Relaxed structures: BaScGeSi

The outermost plane of Ge on both faces of a (010) film of BaScGeSi was replaced by Al, Sn or Pb. The film has 16 atoms in its cell. They relaxed, at the in-plane lattice that an earlier step gave it.

A (010) film of BaScGeSi, about 8 Å thick (on the ordered crystal's own axes), relaxed in PBE (GPAW):
16
Lattice="3.8676 0 0 0 13.1833 0 0 0 19.3875" pbc="T T F"
Ge 1.934 12.971 6.23
Ba 0 8.653 6.351
Sc 1.934 5.48 6.724
Si 0 11.82 7.127
Ba 0 1.997 8.054
Si 0 5.814 8.569
Ge 1.934 7.496 8.783
Sc 1.934 11.685 9.005
Sc 1.934 5.094 10.383
Ge 1.934 0.905 10.605
Si 0 12.406 10.818
Ba 0 8.588 11.334
Si 0 5.229 12.26
Sc 1.934 12.072 12.664
Ba 0 2.061 13.036
Ge 1.934 6.379 13.157

A (010) film of BaScGeSi, about 8 Å thick (on the ordered crystal's own axes), with Al for the outermost Ge, relaxed in PBE (GPAW):
16
Lattice="3.8676 0 0 0 13.1833 0 0 0 19.9277" pbc="T T F"
Al 1.934 13.17 6.573
Ba 0 8.665 6.65
Sc 1.934 5.403 6.952
Si 0 11.864 7.33
Ba 0 2.11 8.453
Si 0 5.666 8.812
Ge 1.934 7.366 9.013
Sc 1.934 11.672 9.198
Sc 1.934 5.08 10.73
Ge 1.934 0.775 10.914
Si 0 12.258 11.115
Ba 0 8.701 11.475
Si 0 5.273 12.597
Sc 1.934 11.995 12.975
Ba 0 2.073 13.278
Al 1.934 6.578 13.354

A (010) film of BaScGeSi, about 8 Å thick (on the ordered crystal's own axes), with Sn for the outermost Ge, relaxed in PBE (GPAW):
16
Lattice="3.8676 0 0 0 13.1833 0 0 0 19.9277" pbc="T T F"
Sn 1.934 12.194 6.521
Ba 0 8.982 6.767
Sc 1.934 5.806 7.461
Ba 0 1.949 7.728
Si 0 11.89 8.291
Si 0 6.297 9.325
Ge 1.934 7.993 9.383
Sc 1.934 10.806 9.709
Sc 1.934 4.215 10.218
Ge 1.934 1.402 10.545
Si 0 12.888 10.602
Si 0 5.298 11.637
Ba 0 8.54 12.2
Sc 1.934 12.397 12.467
Ba 0 2.39 13.161
Sn 1.934 5.603 13.407

A (010) film of BaScGeSi, about 8 Å thick (on the ordered crystal's own axes), with Pb for the outermost Ge, relaxed in PBE (GPAW):
16
Lattice="3.8676 0 0 0 13.1833 0 0 0 19.9277" pbc="T T F"
Pb 1.934 12.23 6.349
Ba 0 8.938 6.779
Sc 1.934 5.79 7.485
Ba 0 1.975 7.759
Si 0 11.881 8.247
Si 0 6.293 9.355
Ge 1.934 7.986 9.392
Sc 1.934 10.824 9.666
Sc 1.934 4.233 10.261
Ge 1.934 1.394 10.536
Si 0 12.884 10.573
Si 0 5.289 11.681
Ba 0 8.567 12.168
Sc 1.934 12.382 12.442
Ba 0 2.346 13.149
Pb 1.934 5.638 13.578
